Monoclinic Ba3Li2ZnCd3Ga6 from first principles

Ba3Li2ZnCd3Ga6 was built from BaZnInGa2 (Imm2) by replacing In by Cd, then replacing 66.7% of the Zn by Li in an ordered pattern.

Method
The geometry is from r2SCAN (500 eV cutoff) under symmetry constraints. Single-point runs followed with the hybrid HSE06. Values from PBEsol follow a separate relaxation.

Computing times, on virtual CPUs of a shared AMD EPYC server
Method | k-points | One run
r2SCAN | 8×8×5 | 2.8 min on 4 CPUs
PBEsol | 8×8×5 | 3.7 min on 2 CPUs
r2SCAN+D4 | 8×8×5 | 4.1 min on 2 CPUs
HSE06 | 8×8×5 | 3 min on 16 CPUs
One run is the wall time to compute the 15-atom cell from scratch, at fixed geometry with those k-points, plus any analysis of its bands, orbitals and charges, which differs between methods.

HSE06 tends to make a metal's bands too wide and its moments too large, so a GGA is often nearer to measurement. The density of states is a broadened average over interpolated bands, and can be 20% or more from the value at the Fermi level itself.

Structure
The crystal is monoclinic (C2). Its primitive cell in extended XYZ format, in Å:
15
Lattice="-4.5118 -4.6498 0 2.2559 2.3249 5.7139 -9.0913 4.7156 0" pbc="T T T"
Li -4.524 0.024 4.347
Li -4.567 4.692 4.347
Zn 0 0 4.396
Ga -2.256 -2.325 1.299
Ga -6.805 -2.334 1.407
Ga -6.799 2.4 1.407
Ga -4.49 -2.373 2.856
Ga -4.546 2.358 2.877
Ga -9.113 2.439 2.856
Cd -2.227 -0.032 2.836
Cd -6.802 0.033 2.786
Cd -6.864 4.747 2.836
Ba 0 0 0.003
Ba -4.512 -0.004 0.013
Ba -9.091 0.07 0.013

Properties
Formation energy (eV/atom): r2SCAN gives −0.345, PBEsol gives −0.320
Volume per atom (Å³): r2SCAN gives 24.21, PBEsol gives 23.30
Density of states within 0.4 eV of E_F (states/eV per atom): r2SCAN gives 0.50, HSE06 gives 0.45, PBEsol gives 0.55

It has no band gap in r2SCAN. It has none in HSE06 either.

Stability
At 0 K, the machine-learned potential PET-OMAD-S finds it unstable, with imaginary vibration in a supercell of 60 atoms (down to 29i cm⁻¹).